Relaxed structures: Mn3Sb2

Films of Mn3Sb2 with (10-11) faces were cut to different thicknesses. Each has the bulk's composition, and bare surfaces. The in-plane lattice was held at the bulk's, and all atoms relaxed.

Mn3Sb2 (R-3m), spin-polarized, relaxed in r2SCAN (doubtful):
{"group": "R-3m", "cell": {"a": 5.829, "c": 20.053}, "sites": [["Mn", "18h", 0.0038, 0.5019, 0.1097], ["Sb", "6c", 0, 0, 0.1103], ["Sb", "6c", 0, 0, 0.3317]]}

The (10-11) surface of Mn3Sb2 (R-3m), 4.5 Å film, spin-polarized, relaxed in PBEsol (doubtful):
10
Lattice="5.3071 0 0 -2.6536 6.7335 0 0 0 16.4485" pbc="T T F"
Sb 2.654 4.314 6.297
Mn 0 4.334 6.766
Sb 2.654 0.344 7.371
Mn 1.384 2.644 7.885
Mn 3.923 2.644 7.885
Mn -1.384 5.135 8.564
Mn 1.384 5.135 8.564
Sb 0 0.702 9.077
Mn 0 3.445 9.682
Sb 2.654 3.465 10.151

The (10-11) surface of Mn3Sb2 (R-3m), 4.5 Å film, spin-polarized, relaxed in r2SCAN (doubtful):
10
Lattice="5.8228 0 0 -2.9114 6.8975 0 0 0 16.4485" pbc="T T F"
Sb 2.911 4.223 6.521
Sb 2.911 0.201 6.704
Mn 0 4.302 6.863
Mn 1.527 2.218 7.906
Mn 4.295 2.218 7.906
Mn -1.527 5.751 8.542
Mn 1.527 5.751 8.542
Mn 0 3.667 9.585
Sb 0 0.871 9.744
Sb 2.911 3.746 9.927

The (10-11) surface of Mn3Sb2 (R-3m), 9.0 Å film, spin-polarized, relaxed in PBEsol:
20
Lattice="5.3071 0 0 -2.6536 6.7335 0 0 0 20.9239" pbc="T T F"
Sb 2.654 4.372 6.374
Mn 0 4.585 6.664
Sb 2.654 0.357 7.241
Mn 1.313 2.648 7.873
Mn 3.994 2.648 7.873
Mn -1.299 5.083 8.661
Mn 1.299 5.083 8.661
Sb 0 0.611 8.85
Mn 0 3.081 9.976
Sb 2.654 3.177 10.06
Sb 0 5.649 10.864
Mn 2.654 5.745 10.948
Sb 0 1.481 12.074
Mn -1.354 3.743 12.263
Mn 1.354 3.743 12.263
Mn -1.341 6.178 13.051
Mn 1.341 6.178 13.051
Sb 2.654 1.735 13.683
Mn 2.654 4.24 14.26
Sb 0 4.453 14.55

The (10-11) surface of Mn3Sb2 (R-3m), 9.0 Å film, spin-polarized, relaxed in r2SCAN (doubtful):
20
Lattice="5.8228 0 0 -2.9114 6.8975 0 0 0 20.9239" pbc="T T F"
Sb 2.911 4.307 6.261
Mn 0 4.3 6.446
Sb 2.911 0.108 6.801
Mn 1.505 2.334 7.574
Mn 4.318 2.334 7.574
Mn -1.485 5.285 8.532
Mn 1.485 5.285 8.532
Sb 0 0.599 8.909
Mn 0 3.269 9.786
Sb 2.911 3.209 9.935
Sb 0 5.832 10.989
Mn 2.911 5.772 11.138
Sb 0 1.544 12.015
Mn -1.427 3.756 12.392
Mn 1.427 3.756 12.392
Mn -1.406 6.707 13.35
Mn 1.406 6.707 13.35
Sb 2.911 2.035 14.123
Mn 2.911 4.741 14.478
Sb 0 4.734 14.663

The (10-11) surface of Mn3Sb2 (R-3m), 13.4 Å film, spin-polarized, relaxed in PBEsol (doubtful):
30
Lattice="5.3071 0 0 -2.6536 6.7335 0 0 0 25.3994" pbc="T T F"
Sb 2.654 4.379 6.398
Mn 0 4.313 6.761
Sb 2.654 0.205 7.17
Mn 1.322 2.582 7.827
Mn 3.985 2.582 7.827
Mn -1.271 5.027 8.7
Mn 1.271 5.027 8.7
Sb 0 0.541 8.813
Mn 0 3.153 9.887
Sb 2.654 3.176 10.048
Sb 0 5.599 10.941
Mn 2.654 5.715 10.983
Sb 0 1.438 11.902
Mn -1.368 3.664 12.277
Mn 1.368 3.664 12.277
Mn -1.368 6.208 13.122
Mn 1.368 6.208 13.122
Sb 2.654 1.7 13.497
Mn 2.654 4.157 14.416
Sb 0 4.273 14.458
Sb 2.654 6.696 15.352
Mn 0 6.718 15.513
Sb 2.654 2.597 16.587
Mn -1.271 4.845 16.699
Mn 1.271 4.845 16.699
Mn 1.331 0.556 17.573
Mn 3.976 0.556 17.573
Sb 0 2.933 18.229
Mn 0 5.558 18.639
Sb 2.654 5.492 19.001

The (10-11) surface of Mn3Sb2 (R-3m), 13.4 Å film, spin-polarized, relaxed in r2SCAN (doubtful):
30
Lattice="5.8228 0 0 -2.9114 6.8975 0 0 0 25.3994" pbc="T T F"
Sb 2.911 4.266 6.054
Mn 0 4.262 6.212
Sb 2.911 0.057 6.615
Mn 1.5 2.298 7.366
Mn 4.323 2.298 7.366
Mn -1.478 5.2 8.34
Mn 1.478 5.2 8.34
Sb 0 0.525 8.667
Mn 0 3.168 9.629
Sb 2.911 3.138 9.742
Sb 0 5.743 10.803
Mn 2.911 5.739 10.872
Sb 0 1.428 11.854
Mn -1.453 3.722 12.179
Mn 1.453 3.722 12.179
Mn -1.453 6.39 13.22
Mn 1.453 6.39 13.22
Sb 2.911 1.787 13.546
Mn 2.911 4.374 14.528
Sb 0 4.369 14.597
Sb 0 0.076 15.657
Mn 2.911 0.047 15.77
Sb 2.911 2.689 16.733
Mn -1.478 4.912 17.059
Mn 1.478 4.912 17.059
Mn 1.411 0.916 18.034
Mn 4.411 0.916 18.034
Sb 0 3.158 18.784
Mn 0 5.85 19.187
Sb 2.911 5.846 19.345

The (10-11) surface of Mn3Sb2 (R-3m), 17.9 Å film, spin-polarized, relaxed in PBEsol (doubtful):
40
Lattice="5.3071 0 0 -2.6536 6.7335 0 0 0 29.8748" pbc="T T F"
Sb 2.654 4.384 6.399
Mn 0 4.317 6.763
Sb 2.654 0.206 7.173
Mn 1.324 2.584 7.825
Mn 3.983 2.584 7.825
Mn -1.27 5.032 8.703
Mn 1.27 5.032 8.703
Sb 0 0.544 8.81
Mn 0 3.152 9.888
Sb 2.654 3.179 10.042
Sb 0 5.602 10.953
Mn 2.654 5.721 10.976
Sb 0 1.436 11.904
Mn -1.37 3.661 12.27
Mn 1.37 3.661 12.27
Mn -1.376 6.213 13.143
Mn 1.376 6.213 13.143
Sb 2.654 1.689 13.461
Mn 2.654 4.159 14.389
Sb 0 4.293 14.442
Sb 2.654 6.625 15.432
Mn 2.654 0.025 15.485
Sb 2.654 2.495 16.414
Mn -1.278 4.705 16.731
Mn 1.278 4.705 16.731
Mn 1.37 0.523 17.604
Mn 3.937 0.523 17.604
Sb 0 2.748 17.97
Mn 0 5.197 18.899
Sb 2.654 5.316 18.921
Sb 2.654 1.006 19.832
Mn 0 1.032 19.987
Sb 0 3.641 21.065
Mn -1.384 5.886 21.172
Mn 1.384 5.886 21.172
Mn 1.324 1.6 22.05
Mn 3.983 1.6 22.05
Sb 2.654 3.978 22.702
Mn 2.654 6.601 23.111
Sb 0 6.534 23.476
